Relaxed structures: Ge3Si

In Ge3Si, every Si atom was replaced by C or Sn. Each began in the structure of Ge3Si, and the atoms and the lattice relaxed within its symmetry.

Ge3Si (P-4m2), relaxed in optB88-vdW (VASP):
{"group": "P-4m2", "cell": {"a": 4.034, "c": 5.706}, "sites": [["Ge", "1c", 0.5, 0.5, 0.5], ["Ge", "2g", 0, 0.5, 0.2431], ["Si", "1a", 0, 0, 0]]}

Ge3Si (P-4m2), relaxed in optPBE-vdW (VASP):
{"group": "P-4m2", "cell": {"a": 4.025, "c": 5.693}, "sites": [["Ge", "1c", 0.5, 0.5, 0.5], ["Ge", "2g", 0, 0.5, 0.2437], ["Si", "1a", 0, 0, 0]]}

Ge3C (P-4m2), relaxed in optB88-vdW (VASP):
{"group": "P-4m2", "cell": {"a": 3.667, "c": 5.332}, "sites": [["C", "1a", 0, 0, 0], ["Ge", "1c", 0.5, 0.5, 0.5], ["Ge", "2g", 0, 0.5, 0.2065]]}

Ge3C (P-4m2), relaxed in optPBE-vdW (VASP):
{"group": "P-4m2", "cell": {"a": 3.657, "c": 5.304}, "sites": [["C", "1a", 0, 0, 0], ["Ge", "1c", 0.5, 0.5, 0.5], ["Ge", "2g", 0, 0.5, 0.2075]]}

Ge3Sn (P-4m2), relaxed in optB88-vdW (VASP):
{"group": "P-4m2", "cell": {"a": 4.25, "c": 6.036}, "sites": [["Ge", "1c", 0.5, 0.5, 0.5], ["Ge", "2g", 0, 0.5, 0.2665], ["Sn", "1a", 0, 0, 0]]}

Ge3Sn (P-4m2), relaxed in optPBE-vdW (VASP):
{"group": "P-4m2", "cell": {"a": 4.246, "c": 6.035}, "sites": [["Ge", "1c", 0.5, 0.5, 0.5], ["Ge", "2g", 0, 0.5, 0.2672], ["Sn", "1a", 0, 0, 0]]}
